Relaxed structures: Ge2SSe

The crystal structure of Ge2SSe was changed from Amm2 to R-3m or P4/mmm. The composition was held, and the atoms and the lattice relaxed within each structure's symmetry.

Ge2SSe (Amm2), unstable to distortion according to a learned potential, relaxed in LDA (SIESTA):
{"group": "Amm2", "cell": {"a": 3.908, "b": 3.903, "c": 10.715}, "sites": [["Ge", "2a", 0, 0, 0.3729], ["Ge", "2b", 0.5, 0, 0.6342], ["S", "2b", 0.5, 0, 0.858], ["Se", "2a", 0, 0, 0.135]]}

Ge2SSe (R-3m), unstable to distortion according to a learned potential, relaxed in rev-vdW-DF2 (VASP):
{"group": "R-3m", "cell": {"a": 3.908, "c": 19.125}, "sites": [["Ge", "6c", 0, 0, 0.2465], ["S", "3b", 0, 0, 0.5], ["Se", "3a", 0, 0, 0]]}

Ge2SSe (R-3m), unstable to distortion according to a learned potential, relaxed in LDA (SIESTA):
{"group": "R-3m", "cell": {"a": 3.867, "c": 18.917}, "sites": [["Ge", "6c", 0, 0, 0.246], ["S", "3b", 0, 0, 0.5], ["Se", "3a", 0, 0, 0]]}

Ge2SSe (P4/mmm), unstable to distortion according to a learned potential, relaxed in rev-vdW-DF2 (VASP):
{"group": "P4/mmm", "cell": {"a": 3.914, "c": 5.535}, "sites": [["Ge", "1a", 0, 0, 0], ["Ge", "1d", 0.5, 0.5, 0.5], ["S", "1b", 0, 0, 0.5], ["Se", "1c", 0.5, 0.5, 0]]}

Ge2SSe (P4/mmm), unstable to distortion according to a learned potential, relaxed in LDA (SIESTA):
{"group": "P4/mmm", "cell": {"a": 3.874, "c": 5.477}, "sites": [["Ge", "1a", 0, 0, 0], ["Ge", "1d", 0.5, 0.5, 0.5], ["S", "1b", 0, 0, 0.5], ["Se", "1c", 0.5, 0.5, 0]]}
